Relaxed structures: CdS

A uniaxial stress strained CdS along [111]. Positive strain is tensile. The atoms and the rest of the lattice relaxed, so that the only stress is the imposed one.

CdS (F-43m), -1% uniaxial strain along [111], relaxed in PBE (GPAW):
{"group": "R3m", "cell": {"a": 4.196, "c": 10.144}, "sites": [["Cd", "3a", 0, 0, 0.9991], ["S", "3a", 0, 0, 0.2509]]}

CdS (F-43m), -1% uniaxial strain along [111], relaxed in AM05 (SIESTA):
{"group": "R3m", "cell": {"a": 4.165, "c": 10.071}, "sites": [["Cd", "3a", 0, 0, 0.9991], ["S", "3a", 0, 0, 0.2509]]}

CdS (F-43m), +1% uniaxial strain along [111], relaxed in PBE (GPAW):
{"group": "R3m", "cell": {"a": 4.171, "c": 10.349}, "sites": [["Cd", "3a", 0, 0, 0.0009], ["S", "3a", 0, 0, 0.2491]]}

CdS (F-43m), +1% uniaxial strain along [111], relaxed in AM05 (SIESTA):
{"group": "R3m", "cell": {"a": 4.14, "c": 10.275}, "sites": [["Cd", "3a", 0, 0, 0.9991], ["S", "3a", 0, 0, 0.7509]]}

CdS (F-43m), +2% uniaxial strain along [111], relaxed in PBE (GPAW):
{"group": "R3m", "cell": {"a": 4.159, "c": 10.452}, "sites": [["Cd", "3a", 0, 0, 0.9983], ["S", "3a", 0, 0, 0.7517]]}

CdS (F-43m), +2% uniaxial strain along [111], relaxed in PBE+D3(BJ) (VASP):
{"group": "R3m", "cell": {"a": 4.117, "c": 10.352}, "sites": [["Cd", "3a", 0, 0, 0.0019], ["S", "3a", 0, 0, 0.2481]]}

CdS (F-43m), +2% uniaxial strain along [111], relaxed in MS2 (VASP):
{"group": "R3m", "cell": {"a": 4.13, "c": 10.387}, "sites": [["Cd", "3a", 0, 0, 0.0019], ["S", "3a", 0, 0, 0.2481]]}

CdS (F-43m), +2% uniaxial strain along [111], relaxed in AM05 (SIESTA):
{"group": "R3m", "cell": {"a": 4.127, "c": 10.376}, "sites": [["Cd", "3a", 0, 0, 0.9983], ["S", "3a", 0, 0, 0.7517]]}

CdS (F-43m), +2% uniaxial strain along [111], other dimensions held, relaxed in PBE (GPAW):
{"group": "R3m", "cell": {"a": 4.183, "c": 10.452}, "sites": [["Cd", "3a", 0, 0, 0.9987], ["S", "3a", 0, 0, 0.7513]]}

CdS (F-43m), +2% uniaxial strain along [111], other dimensions held, relaxed in AM05 (SIESTA):
{"group": "R3m", "cell": {"a": 4.153, "c": 10.376}, "sites": [["Cd", "3a", 0, 0, 0.0013], ["S", "3a", 0, 0, 0.2487]]}
